Crystal record: GdSO4F (Pnma)

The starting structure is Materials Project mp-16801.

VASP relaxed the atoms and the lattice in PBE+U, with PBE PAW potentials (O, F, S, Gd), a 520 eV cutoff, Gaussian smearing of 0.05 eV, U = 6 eV on Gd f and 3×3×4 k-points along the computed cell's own vectors. The spins are collinear and spin–orbit coupling is left out, so no moment has an orbital part. An atom's moment is the part within a sphere round it, so the atoms' moments needn't add up to the cell's. In a test, a search of spin orders like the one below ended with antiparallel spins for three in four known antiferromagnets, and with parallel ones for seven in eight ferromagnets.

Computing times, on virtual CPUs of a shared Intel Xeon server
Method | k-points | Work | Runs | Total CPU time
PBE+U (VASP) | 3×3×4 | 1 cell of 28 atoms, relaxed | 4 | 11 h
A total includes any relaxation, mostly from another method's geometry, and further runs for band edges, spin states, other properties or references, whose cells and meshes can differ.

The PBE+U formation energy is against the pure elements, each relaxed by the same method. It includes the fitted corrections of Wang et al. (2021) that the Materials Project uses: −0.687 eV for each O and −0.462 eV for each F. In a test on known compounds, such values lay typically 0.05 eV per atom from measured enthalpies, and over 0.18 in one case of ten. It doesn't show whether the crystal is stable against other compounds.

The crystal is orthorhombic, Pnma (No. 62), with a = 8.534 Å, b = 7.096 Å, c = 6.507 Å. These and the sites are of the conventional cell, and the computed one has 28 atoms.

Element | Site | Position | Spin moment in PBE+U (μB)
O | 4c | 0.0187, 1/4, 0.9866 | 0.00
O | 8d | 0.0595, 0.5837, 0.3253 | −0.01
O | 4c | 0.2448, 1/4, 0.6206 | 0.00
F | 4c | 0.2942, 1/4, 0.2013 | −0.01
S | 4c | 0.0914, 3/4, 0.1865 | 0.00
Gd | 4c | 0.0550, 1/4, 0.3492 | 6.84

Property | Method and value
Net spin moment of the 28-atom cell | PBE+U gives 28.00 μB
Formation energy | PBE+U gives −2.971 eV/atom
Volume | PBE+U gives 14.07 Å³ per atom

In PBE+U the state given has parallel spins, and a gap at the computed k-points. Its spins started with sizes of 7 μB on Gd. The crystal was first relaxed from a start with parallel spins, and two other patterns of signs were then tried at that geometry. The first state is the one given. The nearest other had antiparallel spins that cancel, and lay within 1 meV per atom of Gd of it, above or below. So small a difference leaves the true order open. The relaxation kept the symmetry of the atoms and their starting spins. Any distortions of under 0.02 Å were then averaged out.

The measured lattice constant c is 6.4338 Å (Wickleder, 1999), while PBE+U gives 6.507 Å. The measured lattice constant b is 7.0176 Å (Wickleder, 1999), while PBE+U gives 7.096 Å. The measured lattice constant a is 8.436 Å (Wickleder, 1999), while PBE+U gives 8.534 Å.